Relaxed structures: CaTi2Pb2

Hydrostatic pressure was applied to CaTi2Pb2. The atoms and the lattice relaxed at each pressure.

CaTi2Pb2 (P4/nmm), at 2 GPa, relaxed in PBEsol (VASP):
{"group": "P4/nmm", "origin": 2, "cell": {"a": 4.375, "c": 12.737}, "sites": [["Ca", "2c", 0.25, 0.25, 0.2646], ["Pb", "2a", 0.25, 0.75, 0], ["Pb", "2c", 0.25, 0.25, 0.6455], ["Ti", "2b", 0.25, 0.75, 0.5], ["Ti", "2c", 0.25, 0.25, 0.8575]]}

CaTi2Pb2 (P4/nmm), at 4 GPa, relaxed in PBEsol (VASP):
{"group": "P4/nmm", "origin": 2, "cell": {"a": 4.321, "c": 12.702}, "sites": [["Ca", "2c", 0.25, 0.25, 0.2632], ["Pb", "2a", 0.25, 0.75, 0], ["Pb", "2c", 0.25, 0.25, 0.6459], ["Ti", "2b", 0.25, 0.75, 0.5], ["Ti", "2c", 0.25, 0.25, 0.8565]]}

CaTi2Pb2 (P4/nmm), at 8 GPa, relaxed in PBEsol (VASP):
{"group": "P4/nmm", "origin": 2, "cell": {"a": 4.228, "c": 12.649}, "sites": [["Ca", "2c", 0.25, 0.25, 0.2611], ["Pb", "2a", 0.25, 0.75, 0], ["Pb", "2c", 0.25, 0.25, 0.6465], ["Ti", "2b", 0.25, 0.75, 0.5], ["Ti", "2c", 0.25, 0.25, 0.8547]]}
